Relaxed structures: SnSi6C7

The amount of P in SnSi6C7 was varied, by putting it in place of one C atom (site 4 of 7) in cells of 42 and 14 atoms. In each cell the atoms and the lattice relaxed.

P substituting for C (site 4 of 7) in SnSi6C7 (R3m), 4.76% P, relaxed in PBEsol (VASP):
42
Lattice="0.0007 -5.5004 0.0004 -4.7646 2.7508 -0.0009 1.5857 -0.9155 -18.2671" pbc="T T T"
Si -0.002 -3.667 -18.042
Si -1.589 -0.914 -18.042
Si -3.18 1.836 -18.043
C -1.589 -2.748 -17.439
C -3.178 0.001 -17.439
C -0.001 0.001 -17.436
Si -1.593 -2.747 -15.546
Si -3.181 0.003 -15.546
Si -0.005 0.003 -15.544
C -3.182 -1.83 -14.935
C -0.006 -1.83 -14.935
C -1.594 0.92 -14.942
Si -3.178 -1.832 -13.037
Si -0.002 -1.833 -13.037
Si -1.59 0.918 -13.048
C -1.589 -2.757 -12.429
C -3.171 0.005 -12.429
C -0.007 0.004 -12.429
Si -1.589 -2.763 -10.548
Si -3.165 0.008 -10.548
Si -0.013 0.008 -10.548
C 0.022 -3.653 -9.937
C -1.59 -0.942 -9.937
C -3.201 1.848 -9.938
Si 0.207 -3.548 -8.079
Si -1.588 -1.155 -8.079
Si -3.384 1.954 -8.08
P -1.589 0.918 -7.358
C -3.176 -1.833 -7.331
C 0 -1.833 -7.331
Si -3.174 -1.834 -5.389
Si 0.002 -1.835 -5.388
Si -1.587 0.916 -5.166
C 0.023 -3.656 -4.759
C -1.586 -0.942 -4.76
C -3.195 1.845 -4.76
Sn 0.007 -3.662 -2.538
Sn -1.589 -0.925 -2.538
Sn -3.185 1.839 -2.539
C -1.589 -2.755 -1.624
C -3.173 0.004 -1.624
C -0.005 0.003 -1.624

P substituting for C (site 4 of 7) in SnSi6C7 (R3m), 14.3% P, spin-polarized, relaxed in PBEsol (VASP):
14
Lattice="-3.1961 0 0 1.598 -2.7679 0 1.598 0.9226 18.9322" pbc="T T T"
Si 0 0 0.3
C 0 -1.845 0.902
Si 0 -1.845 2.794
C -1.598 -0.923 3.4
Si -1.598 -0.923 5.296
C 0 -1.845 5.91
Si 0 -1.845 7.795
C 0 0 8.387
Si 0 0 10.268
P 1.598 -0.923 11.457
Si 1.598 -0.923 13.714
C 0 0 14.245
Sn 0 0 16.477
C 0 -1.845 17.382
